Relaxed structures from a DFT study of Ge (Fd-3m) with As on 1.85% of the Ge sites (8.1×10²⁰ cm⁻³); periodic array of neutral dopants, at the undoped r2SCAN lattice

They can include metastable forms, forms that only their symmetry keeps from distorting, and reference structures, such as a clean host or a free molecule. Many lattices were held, and may come from another functional.

A doped cell (Ge53As), relaxed in r2SCAN on the undoped crystal's lattice:
{"group": "F-43m", "cell": {"a": 17.029}, "sites": [["As", "4c", 0.25, 0.25, 0.25], ["Ge", "4a", 0, 0, 0], ["Ge", "16e", 0.0832, 0.0832, 0.9168], ["Ge", "16e", 0.0834, 0.0834, 0.5834], ["Ge", "16e", 0.1651, 0.1651, 0.3349], ["Ge", "16e", 0.1667, 0.1667, 0.6667], ["Ge", "24f", 0, 0, 0.3338], ["Ge", "24g", 0.0835, 0.25, 0.75], ["Ge", "48h", 0.0005, 0.1667, 0.8333], ["Ge", "48h", 0.083, 0.083, 0.249]]}
